Relaxed structures: SrScCuTe3

One point defect at a time was put into SrScCuTe3: Te-on-Cu antisite; Sr vacancy; Te vacancy (4-fold site). The perfect cell has 24 atoms. Its lattice was held, and the atoms relaxed.

A neutral Te-on-Cu antisite in SrScCuTe3 (P21/m), 24-atom cell, relaxed in r2SCAN:
24
Lattice="0 -8.5015 0 8.8482 0 0.0153 -2.4591 4.2507 9.2714" pbc="T T T"
Te 7.439 -7.587 1.212
Te 7.452 -3.355 1.257
Te 3.423 -3.396 1.46
Sc 5.454 -1.22 1.465
Te 3.408 -7.611 1.582
Sc 5.467 -5.488 1.624
Sr 0.92 -1.23 2.323
Sr 0.942 -5.529 2.365
Cu 6.919 -3.179 3.83
Cu 7.053 1.22 3.783
Te 5.525 -5.339 4.416
Te 5.608 -1 4.364
Te 2.865 -2.404 4.679
Te 0.491 0.813 4.9
Te 0.318 -3.664 5.068
Cu -0.871 -1.379 5.48
Sr 5.148 -3.275 6.977
Sr 5.196 1.023 6.991
Sc 0.595 0.982 7.733
Te 2.688 3.083 7.806
Te 2.656 -1.11 7.859
Sc 0.63 -3.319 7.953
Te -1.366 -1.172 8.089
Te -1.36 3.088 8.149

A neutral Te-on-Cu antisite in SrScCuTe3 (P21/m), 24-atom cell, relaxed in PBEsol:
24
Lattice="0 -8.379 0 8.6534 0 -0.0031 -2.4241 4.1895 9.1579" pbc="T T T"
Te 7.315 -7.482 1.149
Te 7.327 -3.329 1.18
Sc 5.356 -1.208 1.423
Te 3.343 -3.342 1.451
Te 3.332 -7.52 1.563
Sc 5.354 -5.411 1.577
Sr 0.88 -1.229 2.319
Sr 0.943 -5.459 2.363
Cu 6.747 -3.13 3.708
Cu 6.856 1.227 3.677
Te 5.327 -5.237 4.335
Te 5.463 -0.972 4.289
Te 2.775 -2.393 4.638
Te 0.451 0.782 4.85
Te 0.249 -3.699 5.031
Cu -0.865 -1.402 5.476
Sr 5.045 -3.205 6.868
Sr 5.089 1.026 6.854
Te 2.609 -1.063 7.74
Sc 0.571 0.984 7.656
Te 2.633 3.057 7.678
Sc 0.616 -3.24 7.844
Te -1.37 -1.13 8.041
Te -1.362 3.065 8.073

A neutral Sr vacancy in SrScCuTe3 (P21/m), 24-atom cell, relaxed in r2SCAN:
23
Lattice="0 -8.5015 0 8.8482 0 0.0153 -2.4591 4.2507 9.2714" pbc="T T T"
Te 7.548 -7.429 1.289
Te 7.548 -3.198 1.289
Sc 5.541 -1.063 1.407
Te 3.519 -7.42 1.49
Sc 5.556 -5.313 1.458
Te 3.519 -3.206 1.49
Sr 1.076 -1.063 2.244
Cu 7.16 -3.182 3.918
Cu 7.16 1.056 3.918
Te 5.647 -5.313 4.393
Te 5.646 -1.063 4.392
Te 0.729 -3.183 4.896
Te 0.729 1.057 4.896
Cu -0.745 -5.313 5.312
Cu -0.757 -1.063 5.437
Sr 5.335 -3.183 7.045
Sr 5.335 1.058 7.045
Te 2.866 -1.063 7.743
Te 2.858 3.188 7.709
Sc 0.825 -3.172 7.833
Sc 0.825 1.047 7.833
Te -1.166 3.188 8.004
Te -1.174 -1.063 8.051

A neutral Sr vacancy in SrScCuTe3 (P21/m), 24-atom cell, relaxed in PBEsol:
23
Lattice="0 -8.379 0 8.6534 0 -0.0031 -2.4241 4.1895 9.1579" pbc="T T T"
Te 7.428 -7.311 1.234
Te 7.428 -3.163 1.234
Sc 5.45 -5.237 1.414
Sc 5.438 -1.047 1.377
Te 3.427 -7.304 1.474
Te 3.427 -3.17 1.474
Sr 1.051 -1.047 2.267
Cu 6.985 -3.137 3.824
Cu 6.985 1.042 3.824
Te 5.471 -5.237 4.304
Te 5.476 -1.047 4.304
Te 0.728 -3.15 4.837
Te 0.728 1.055 4.837
Cu -0.763 -5.237 5.316
Cu -0.75 -1.047 5.411
Sr 5.211 -3.136 6.894
Sr 5.211 1.042 6.894
Te 2.796 -1.047 7.622
Te 2.79 3.142 7.601
Sc 0.78 -3.129 7.725
Sc 0.78 1.034 7.725
Te -1.192 -1.047 8
Te -1.189 3.142 7.951

A neutral Te vacancy (4-fold site) in SrScCuTe3 (P21/m), 24-atom cell, relaxed in r2SCAN:
23
Lattice="0 -8.5015 0 8.8482 0 0.0153 -2.4591 4.2507 9.2714" pbc="T T T"
Te 7.605 -7.43 1.236
Te 7.541 -3.171 1.338
Sc 5.592 -5.342 1.421
Te 3.522 -7.416 1.5
Sc 5.571 -1 1.53
Te 3.576 -3.188 1.569
Sr 1.084 -5.318 2.343
Sr 1.06 -1.068 2.421
Cu 7.108 -4.386 3.607
Cu 6.899 1.666 3.766
Te 5.719 -0.743 4.388
Te 0.492 -3.218 4.915
Te 0.766 1.09 4.938
Cu -0.936 -5.474 5.534
Cu -0.759 -0.977 5.487
Sr 5.478 -3.125 6.748
Sr 5.354 1.1 7.015
Sc 0.839 -3.161 7.756
Te 2.913 -1.07 7.769
Sc 0.866 1.089 7.768
Te 2.937 3.248 7.778
Te -1.154 -1.021 8.099
Te -1.18 3.206 8.102

A neutral Te vacancy (4-fold site) in SrScCuTe3 (P21/m), 24-atom cell, relaxed in PBEsol:
23
Lattice="0 -8.379 0 8.6534 0 -0.0031 -2.4241 4.1895 9.1579" pbc="T T T"
Te 7.458 -7.318 1.169
Te 7.389 -3.13 1.272
Sc 5.456 -5.268 1.389
Te 3.419 -7.315 1.49
Te 3.477 -3.138 1.549
Sc 5.446 -0.985 1.467
Sr 1.047 -5.237 2.323
Sr 1.009 -1.052 2.409
Cu 6.947 -4.309 3.546
Cu 6.801 1.603 3.697
Te 5.616 -0.753 4.293
Te 0.505 -3.181 4.858
Te 0.773 1.088 4.88
Cu -0.906 -5.382 5.505
Cu -0.71 -0.964 5.47
Sr 5.331 -3.089 6.605
Sr 5.205 1.093 6.853
Sc 0.775 -3.11 7.667
Te 2.833 -1.054 7.655
Sc 0.806 1.076 7.681
Te 2.85 3.21 7.664
Te -1.198 -1.001 8.028
Te -1.216 3.165 8.043
